Relaxed structures: TaCo3

In TaCo3, one Co atom in 24 was replaced by Mn, Ni or Cu. All runs used one cell of 32 atoms, in which the atoms and the lattice relaxed.

TaCo3 (Pm-3m), relaxed in PBEsol:
{"group": "Pm-3m", "cell": {"a": 3.589}, "sites": [["Co", "3c", 0, 0.5, 0.5], ["Ta", "1a", 0, 0, 0]]}

Mn substituting for Co in TaCo3 (Pm-3m), 1 in 24, spin-polarized, relaxed in PBEsol:
{"group": "P4/mmm", "cell": {"a": 7.195, "c": 7.171}, "sites": [["Co", "1b", 0, 0, 0.5], ["Co", "1c", 0.5, 0.5, 0], ["Co", "1d", 0.5, 0.5, 0.5], ["Co", "2e", 0, 0.5, 0.5], ["Co", "2f", 0, 0.5, 0], ["Co", "8s", 0, 0.251, 0.2489], ["Co", "8t", 0.2499, 0.5, 0.2511], ["Mn", "1a", 0, 0, 0], ["Ta", "4j", 0.2521, 0.2521, 0], ["Ta", "4k", 0.2497, 0.2497, 0.5]]}

Ni substituting for Co in TaCo3 (Pm-3m), 1 in 24, relaxed in PBEsol:
{"group": "P4/mmm", "cell": {"a": 7.191, "c": 7.162}, "sites": [["Co", "1b", 0, 0, 0.5], ["Co", "1c", 0.5, 0.5, 0], ["Co", "1d", 0.5, 0.5, 0.5], ["Co", "2e", 0, 0.5, 0.5], ["Co", "2f", 0, 0.5, 0], ["Co", "8s", 0, 0.25, 0.2499], ["Co", "8t", 0.2503, 0.5, 0.2502], ["Ni", "1a", 0, 0, 0], ["Ta", "4j", 0.2518, 0.2518, 0], ["Ta", "4k", 0.2499, 0.2499, 0.5]]}

Cu substituting for Co in TaCo3 (Pm-3m), 1 in 24, relaxed in PBEsol:
{"group": "P4/mmm", "cell": {"a": 7.211, "c": 7.144}, "sites": [["Co", "1b", 0, 0, 0.5], ["Co", "1c", 0.5, 0.5, 0], ["Co", "1d", 0.5, 0.5, 0.5], ["Co", "2e", 0, 0.5, 0.5], ["Co", "2f", 0, 0.5, 0], ["Co", "8s", 0, 0.2509, 0.25], ["Co", "8t", 0.2505, 0.5, 0.2508], ["Cu", "1a", 0, 0, 0], ["Ta", "4j", 0.2544, 0.2544, 0], ["Ta", "4k", 0.2497, 0.2497, 0.5]]}

Cu substituting for Co in TaCo3 (Pm-3m), 1 in 24, relaxed in HSE06:
{"group": "P4/mmm", "cell": {"a": 7.208, "c": 7.143}, "sites": [["Co", "1b", 0, 0, 0.5], ["Co", "1c", 0.5, 0.5, 0], ["Co", "1d", 0.5, 0.5, 0.5], ["Co", "2e", 0, 0.5, 0.5], ["Co", "2f", 0, 0.5, 0], ["Co", "8s", 0, 0.2518, 0.2513], ["Co", "8t", 0.2508, 0.5, 0.2512], ["Cu", "1a", 0, 0, 0], ["Ta", "4j", 0.2548, 0.2548, 0], ["Ta", "4k", 0.2499, 0.2499, 0.5]]}
